Pd2BC2 (I4/mmm)

Pd2BC2 was derived from Li2BC2 (I4/mmm; itself made from Sc2BC2 by substitution) by replacing Li by Pd.

The geometry is from PBE (VASP, 520 eV cutoff) under symmetry constraints. Values from the machine-learned potential SevenNet-l3i5 follow a separate relaxation.

Computing times, on virtual CPUs of a shared server
Method | k-points | One run
PBE (VASP) | 12×12×12 | 59 s on 1 CPU
SevenNet-l3i5 | n/a | 1.1 s on 1 CPU
One run is the wall time to compute the 5-atom cell from scratch, at fixed geometry with those k-points, plus any analysis of its bands, orbitals and charges, which differs between methods.

The density of states is a broadened average over interpolated bands, and can be 20% or more from the value at the Fermi level itself. The formation energy's elemental references include diamond-cubic C.

The crystal is tetragonal (I4/mmm). Its primitive cell in fractional coordinates:
a, b, c = 2.897, 2.897, 7.209 Å; α, β, γ = 101.59°, 78.41°, 90°
Pd 0.6536 0.3464 0.6928
Pd 0.3464 0.6536 0.3072
B 0 0 0
C 0.8938 0.1062 0.2124
C 0.1062 0.8938 0.7876

Formation energy (eV/atom): PBE gives 0.764, SevenNet-l3i5 gives 0.782
Volume per atom (Å³): PBE gives 11.60, SevenNet-l3i5 gives 10.97
Density of states at E_F (states/eV per atom): PBE gives 0.35

It has no band gap in PBE, and the states at the Fermi level are mainly Pd d and C p.

At 0 K, SevenNet-l3i5 finds it unstable against strain. In PBE it is unstable against its elements.